Crystal record: Mn2STe (I-42d)

Mn2STe was derived from Be2STe (I-42d) by replacing Be by Mn.

The geometry is from r2SCAN (our DFT code, 500 eV cutoff) under symmetry constraints. Values from the hybrid HSE06 (our DFT code) and PBEsol (our DFT code) follow a separate relaxation.

Computing times, on virtual CPUs of a shared AMD EPYC server
Method | k-points | One run
r2SCAN (our DFT code) | 8×8×8 | 2.1 min on 2 CPUs
PBEsol (our DFT code) | 8×8×8 | 2.3 min on 1 CPU
TASK (VASP) | 8×8×8 | not given
r2SCAN+rVV10 (our DFT code) | 8×8×8 | 64 s on 2 CPUs
HSE06 (our DFT code) | 8×8×8 | 1.7 min on 16 CPUs
PBEsol+DMFT (w2dynamics) | 6×6×6 | not given
One run is the wall time to compute the 8-atom cell from scratch, at fixed geometry with those k-points, plus any analysis of its bands, orbitals and charges, which differs between methods. DMFT's k-points and times are for primitive cells, which can have fewer atoms, and one run covers its bands and all the iterations of its loop.

Spin-orbit coupling is left out of the properties listed below, though the crystal holds Te. The formation energy's elemental references include antiferromagnetic fcc Mn and the S8 molecule. The density of states is a broadened average over interpolated bands, and can be 20% or more from the value at the Fermi level itself. Bulk Mn2STe was computed with parallel spins. At its relaxed geometry under PBEsol, the lower of two antiparallel starts ends about 300 meV per magnetic atom lower, so the moment, gap and stability given are not the ground state's.

The crystal is tetragonal (I-42d). Its primitive cell in extended XYZ format, in Å:
8
Lattice="-3.004 3.004 5.9792 3.004 -3.004 5.9792 3.004 3.004 -5.9792" pbc="T T T"
Mn 1.502 1.241 4.484
Mn 4.246 1.502 1.495
Mn 1.502 1.763 -1.495
Mn -1.241 1.502 7.474
S 3.004 0 2.99
S 0 0 5.979
Te 0 3.004 2.99
Te 0 0 0

Property | r2SCAN | HSE06 | PBEsol
Band gap (eV) | 0.65 | 1.68 | 0.00
Formation energy (eV/atom) | −0.786 | −0.910 | −0.086
Spin moment per atom (μB) | 2.50 | 2.50 | 2.38
Volume per atom (Å³) | 26.98 | 27.48 | 24.89
Bulk modulus (GPa) | 53 | n/a | 32
Density of states at E_F (states/eV per atom) | n/a | n/a | 0.64

In r2SCAN the valence edge is mainly Te p, S p and Mn d; the conduction edge is mainly Mn d and Mn p. Dynamical mean-field theory (PBEsol+DMFT in w2dynamics; U = 6 eV and J = 0.76 eV on Mn d; a static U of 3 eV on S p and 2 eV on Te p) describes the paramagnet at 600 K. Such results depend on U and J, and a gap is typically 0.6 eV off. The paramagnet is an insulator, whose gap is set by a wide band with few states. It has a gap of about 2.4 eV and unscreened d moments of up to 4.8 μB.

At 0 K, PBEsol finds no imaginary vibration at the zone centre.